Magnetic moments of FeReO5 (P4/n)

The starting structure is that of VMoO5 (P4/n), with V replaced by Fe, and Mo replaced by Re.

Method
VASP relaxed the atoms and the lattice in PBE+U, with PBE PAW potentials (O, Fe_pv, Re), a 520 eV cutoff, Gaussian smearing of 0.05 eV, U = 5.3 eV on Fe d and 3×3×3 k-points along the computed cell's own vectors. r2SCAN was run once at that geometry, with no U, from the same starting spins. The spins are collinear and spin–orbit coupling is left out, so no moment has an orbital part. An atom's moment is the part within a sphere round it, so the atoms' moments needn't add up to the cell's. In a test, such moments on V to Ni lay typically 0.2 to 0.4 μB from measured ordered moments. In a test, a search of spin orders like the one below ended with antiparallel spins for three in four known antiferromagnets, and with parallel ones for seven in eight ferromagnets.

Computing times, on virtual CPUs of a shared Intel Xeon server
Method | k-points | Work | Runs | Total CPU time
PBE+U (VASP) | 3×3×3 | 1 cell of 28 atoms, relaxed | 8 | 3.7 h
r2SCAN (VASP) | 3×3×3 | 1 cell of 28 atoms, fixed geometry | 1 | 34 min
A total includes any relaxation, mostly from another method's geometry, and further runs for band edges, spin states, other properties or references, whose cells and meshes can differ.

A machine-learned potential finds that the relaxed structure, once disturbed, distorts and gains about 46 meV per atom or more. The PBE+U formation energy is against the pure elements, each relaxed by the same method but with no U on Fe. It includes the fitted corrections of Wang et al. (2021) that the Materials Project uses: −0.687 eV for each O and −2.256 eV for each Fe. In a test on known compounds, such values lay typically 0.05 eV per atom from measured enthalpies, and over 0.18 in one case of ten. It doesn't show whether the crystal is stable against other compounds.

Structure
The crystal is tetragonal (P4/n). Its 28-atom cell in POSCAR format:
FeReO5
1.0
7.266 0 0
0 7.266 0
0 0 7.5297
O Fe Re
20 4 4
Direct
0.7986 0.0167 0.1223
0.5167 0.7014 0.1223
0.4833 0.2986 0.1223
0.2014 0.9833 0.1223
0.5 0 0.3702
0 0.5 0.1298
0.2986 0.5167 0.3777
0.0167 0.2014 0.3777
0.9833 0.7986 0.3777
0.7014 0.4833 0.3777
0.7986 0.0167 0.6223
0.5167 0.7014 0.6223
0.4833 0.2986 0.6223
0.2014 0.9833 0.6223
0.5 0 0.8702
0 0.5 0.6298
0.2986 0.5167 0.8777
0.0167 0.2014 0.8777
0.9833 0.7986 0.8777
0.7014 0.4833 0.8777
0.5 0 0.1196
0 0.5 0.3804
0.5 0 0.6196
0 0.5 0.8804
0 0 0.25
0.5 0.5 0.25
0 0 0.75
0.5 0.5 0.75

Spin moments in μB, in the same order of atoms:
PBE+U: 0.03 0.03 0.03 0.03 −0.02 −0.02 0.03 0.03 0.03 0.03 −0.03 −0.03 −0.03 −0.03 0.02 0.02 −0.03 −0.03 −0.03 −0.03 4.20 4.20 −4.20 −4.20 0.05 0.05 −0.05 −0.05
r2SCAN: 0.04 0.04 0.04 0.04 −0.03 −0.03 0.04 0.04 0.04 0.04 −0.04 −0.04 −0.04 −0.04 0.03 0.03 −0.04 −0.04 −0.04 −0.04 4.00 4.00 −4.00 −4.00 0.08 0.08 −0.08 −0.08

Results
Net spin moment of the 28-atom cell: PBE+U gives 0.00 μB, r2SCAN gives 0.00 μB
Formation energy: PBE+U gives −1.813 eV/atom
Volume: PBE+U gives 14.20 Å³ per atom

In PBE+U the state given has antiparallel spins that cancel, and a gap at the computed k-points. Its spins started with sizes of 5 μB on Fe. The cell was doubled to hold this order. The crystal was first relaxed from a start with parallel spins, and two other patterns of signs were then tried at that geometry. The lower lay 110 meV per atom of Fe below the first state, so it was relaxed in its turn and is the one given. The first had parallel spins, with a net moment of 20.00 μB for this cell. An order that wasn't tried may lie lower. The relaxation kept the symmetry of the atoms and their starting spins. Any distortions of under 0.02 Å were then averaged out.